Relaxed structures: Zn6S5Se

One point defect at a time was put into Zn6S5Se: S vacancy (site 4 of 5); S interstitial. The perfect cell has 24 atoms. Its lattice was held, and the atoms relaxed.

Zn6S5Se (Pm), relaxed in HSE06:
{"group": "Pm", "cell": {"a": 6.7, "b": 3.868, "c": 9.476, "beta": 90.01}, "sites": [["S", "1a", 0.1644, 0, 0.083], ["S", "1a", 0.8352, 0, 0.4162], ["S", "1b", 0.3316, 0.5, 0.4121], ["S", "1b", 0.6689, 0.5, 0.0876], ["S", "1b", 0.9995, 0.5, 0.7502], ["Se", "1a", 0.5006, 0, 0.7511], ["Zn", "1a", 0.1654, 0, 0.3308], ["Zn", "1a", 0.5001, 0, 0.0098], ["Zn", "1a", 0.8427, 0, 0.6638], ["Zn", "1b", 0.3238, 0.5, 0.6598], ["Zn", "1b", 0.668, 0.5, 0.336], ["Zn", "1b", 0.9999, 0.5, 0.9996]]}

A neutral S vacancy (site 4 of 5) in Zn6S5Se (Pm), 24-atom cell, relaxed in HSE06:
23
Lattice="6.7001 -3.8684 0.0008 -6.7001 -3.8684 -0.0008 -0.0011 3.8684 -9.4763" pbc="T T T"
Zn -0.04 0.036 -9.417
Zn 6.661 -0.036 -9.416
Se -3.371 -1.934 -7.148
Se 3.333 -1.934 -7.131
S -0.121 -3.951 -7.028
S -0.121 0.082 -7.028
Zn 2.091 -3.873 -6.327
Zn -1.061 -1.934 -6.291
Zn 2.091 0.005 -6.327
Zn 5.45 -1.934 -5.781
S -1.169 -1.934 -3.952
S 2.227 -3.822 -3.945
S 2.227 -0.046 -3.945
Zn -2.123 -4.153 -3.385
Zn 4.577 -3.584 -3.384
Zn 1.017 -1.934 -3.129
Zn -5.127 -1.934 -2.982
S -2.185 -3.909 -0.957
S 4.515 -3.828 -0.956
S 1.094 -1.934 -0.78
S 1.117 -5.803 -0.727
Zn -3.258 -1.934 -0.136
Zn 3.369 -1.934 -0.12

A neutral S vacancy (site 4 of 5) in Zn6S5Se (Pm), 24-atom cell, relaxed in PBEsol:
23
Lattice="6.6157 -3.8201 0.0012 -6.6157 -3.8201 -0.0012 -0.0016 3.8201 -9.3578" pbc="T T T"
Zn -0.045 0.04 -9.29
Zn 6.571 -0.04 -9.288
Se -3.326 -1.91 -7.061
Se 3.297 -1.91 -7.047
S -0.137 -3.918 -6.927
S -0.137 0.098 -6.927
Zn 2.056 -3.824 -6.251
Zn 2.056 0.004 -6.251
Zn -1.04 -1.91 -6.211
Zn 5.363 -1.91 -5.65
S 2.204 -3.769 -3.898
S -1.161 -1.91 -3.901
S 2.204 -0.051 -3.898
Zn -2.083 -4.127 -3.369
Zn 4.533 -3.513 -3.368
Zn 1.002 -1.91 -3.09
Zn -5.05 -1.91 -2.934
S -2.152 -3.865 -0.965
S 4.464 -3.775 -0.964
S 1.081 -1.91 -0.767
S 1.098 -5.73 -0.7
Zn -3.209 -1.91 -0.156
Zn 3.33 -1.91 -0.125

A neutral S vacancy (site 4 of 5) in Zn6S5Se (Pm), 24-atom cell, relaxed in r2SCAN:
23
Lattice="6.6557 -3.8432 0.0014 -6.6557 -3.8432 -0.0014 -0.002 3.8432 -9.4142" pbc="T T T"
Zn -0.044 0.039 -9.349
Zn 6.612 -0.039 -9.347
Se -3.35 -1.922 -7.104
Se 3.31 -1.922 -7.086
S -0.132 -3.934 -6.973
S -0.132 0.091 -6.973
Zn 2.07 -3.849 -6.289
Zn -1.051 -1.922 -6.25
Zn 2.07 0.006 -6.289
Zn 5.393 -1.922 -5.693
S 2.213 -3.795 -3.92
S -1.168 -1.922 -3.927
S 2.213 -0.049 -3.92
Zn -2.099 -4.155 -3.387
Zn 4.556 -3.532 -3.385
Zn 1.004 -1.922 -3.108
Zn -5.06 -1.922 -2.949
S -2.167 -3.888 -0.965
S 4.489 -3.799 -0.963
S 1.087 -1.922 -0.774
S 1.109 -5.765 -0.713
Zn -3.228 -1.922 -0.145
Zn 3.348 -1.922 -0.123

A neutral S interstitial in Zn6S5Se (Pm), 24-atom cell, relaxed in HSE06:
25
Lattice="6.7001 -3.8684 0.0008 -6.7001 -3.8684 -0.0008 -0.0011 3.8684 -9.4763" pbc="T T T"
Zn -0.032 3.757 -9.473
S 0.333 0.853 -8.016
S -0.011 -3.819 -7.084
Se 3.35 -1.973 -7.103
Se -3.357 -1.946 -7.128
Zn 2.156 -3.899 -6.237
Zn -1.177 -2.072 -6.186
Zn 5.565 -1.787 -6.159
S -0.031 -0.091 -6.21
Zn 2.33 -0.033 -6.14
S 2.231 -3.891 -3.915
S -1.139 -1.968 -3.85
S 5.573 -1.884 -3.815
S 2.311 0.01 -3.845
Zn 1.134 -1.914 -3.272
Zn -5.573 -1.971 -3.17
Zn -2.228 0.002 -3.161
Zn -2.232 -3.864 -3.059
S 1.099 -1.933 -0.981
S 1.125 -5.949 -0.841
S -2.334 -3.949 -0.782
S 4.457 -3.92 -0.809
Zn -0.066 -4.05 -0.455
Zn -3.352 -1.963 -0.072
Zn 3.254 -2.038 -0.107

A neutral S interstitial in Zn6S5Se (Pm), 24-atom cell, relaxed in PBEsol:
25
Lattice="6.6157 -3.8201 0.0012 -6.6157 -3.8201 -0.0012 -0.0016 3.8201 -9.3578" pbc="T T T"
Zn -0.034 3.691 -9.347
S 0.356 0.871 -7.947
S -0.015 -3.775 -6.996
Se 3.302 -1.952 -7.013
Se -3.315 -1.92 -7.05
Zn 2.122 -3.857 -6.155
Zn -1.155 -2.033 -6.118
Zn 5.485 -1.759 -6.063
S -0.041 -0.066 -6.116
Zn 2.293 -0.028 -6.069
S 2.204 -3.845 -3.862
S -1.124 -1.937 -3.806
S 2.289 0.015 -3.796
S 5.5 -1.852 -3.75
Zn 1.122 -1.885 -3.252
Zn -5.504 -1.947 -3.127
Zn -2.199 0.006 -3.122
Zn -2.2 -3.804 -3.006
S 1.083 -1.92 -0.98
S 1.114 -5.897 -0.826
S -2.308 -3.904 -0.757
S 4.403 -3.879 -0.799
Zn -0.066 -4.024 -0.452
Zn 3.211 -2.022 -0.117
Zn -3.312 -1.94 -0.069

A neutral S interstitial in Zn6S5Se (Pm), 24-atom cell, relaxed in r2SCAN:
25
Lattice="6.6557 -3.8432 0.0014 -6.6557 -3.8432 -0.0014 -0.002 3.8432 -9.4142" pbc="T T T"
Zn -0.031 3.728 -9.408
S 0.333 0.842 -7.979
Se 3.325 -1.957 -7.055
Se -3.33 -1.928 -7.084
S -0.012 -3.793 -7.036
Zn 2.14 -3.874 -6.196
S -0.042 -0.091 -6.162
Zn -1.168 -2.059 -6.139
Zn 5.525 -1.774 -6.109
Zn 2.308 -0.026 -6.106
S 2.218 -3.866 -3.889
S -1.134 -1.958 -3.818
S 5.534 -1.868 -3.781
S 2.3 0.014 -3.823
Zn 1.129 -1.898 -3.263
Zn -5.536 -1.958 -3.15
Zn -2.213 0.003 -3.137
Zn -2.22 -3.838 -3.032
S 1.096 -1.919 -0.986
S 1.12 -5.915 -0.835
S -2.321 -3.924 -0.772
S 4.429 -3.897 -0.8
Zn -0.066 -4.031 -0.465
Zn -3.331 -1.95 -0.07
Zn 3.234 -2.026 -0.109
